Crystal record: La2Sb4O8BrCl (I4/mmm)

La2Sb4O8BrCl was derived from LuSb2O4Cl (P4/mmm) by replacing Lu by La, then replacing 50% of the Cl by Br in an ordered pattern.

The geometry is from HSE06 (VASP, 520 eV cutoff) under symmetry constraints. Single-point runs followed with TM (VASP). Values from r2SCAN (VASP) and the machine-learned potential SevenNet-0+D3(BJ) follow a separate relaxation.

Computing times, on virtual CPUs of a shared Intel Xeon server
Method | k-points | One run
HSE06 (VASP) | 3×3×3 | 11 min on 16 CPUs
r2SCAN (VASP) | 5×5×5 | 5.6 min on 4 CPUs
TM (VASP) | 5×5×5 | 16 min on 2 CPUs
SevenNet-0+D3(BJ) | n/a | under 1 s on 1 CPU
One run is the wall time to compute the 16-atom cell from scratch, at fixed geometry with those k-points, plus any analysis of its bands, orbitals and charges, which differs between methods. Semilocal runs correct the energies, forces and stresses of HSE06 (VASP) for a coarse k-mesh, and a single run's time leaves them out.

Spin-orbit coupling is left out of the properties listed below, though the crystal holds Sb. The formation energy's elemental references include the Br2 molecule. TM is Tao and Mo's meta-GGA, which comes from an expansion of the density matrix. TM typically makes a semiconductor's gap 1.0 eV too narrow. The HSE06 k-mesh is coarse, which can put its gap about 0.05 eV off.

Property | Method and value
Band gap (eV) | HSE06 gives 1.30, r2SCAN gives 0.84, TM gives 0.57
Formation energy (eV/atom) | HSE06 gives −2.000, r2SCAN gives −2.161, SevenNet-0+D3(BJ) gives −2.125
Volume per atom (Å³) | HSE06 gives 16.89, r2SCAN gives 17.00, SevenNet-0+D3(BJ) gives 16.73
Bulk modulus (GPa) | SevenNet-0+D3(BJ) gives 66
Harmonic-mean electron mass (m_e) | r2SCAN gives 0.290
Harmonic-mean hole mass (m_e) | r2SCAN gives 0.78

In HSE06 the gap is indirect; the conduction edge is mainly Sb p.

At 0 K, SevenNet-0+D3(BJ) finds no imaginary vibration in a supercell of 64 atoms.

The crystal is tetragonal, I4/mmm (No. 139), with a = 5.448 Å, c = 18.206 Å. Its sites are O 16m (0.250, 0.250, 0.1652); Br 2a (0, 0, 0); Cl 2b (0, 0, 1/2); Sb 8g (0, 1/2, 0.1099); La 4e (0, 0, 1/4). La has 8 O at 2.47 Å; Sb has 2 Br at 3.38, 2 Cl at 3.38 and 4 O at 2.17 Å.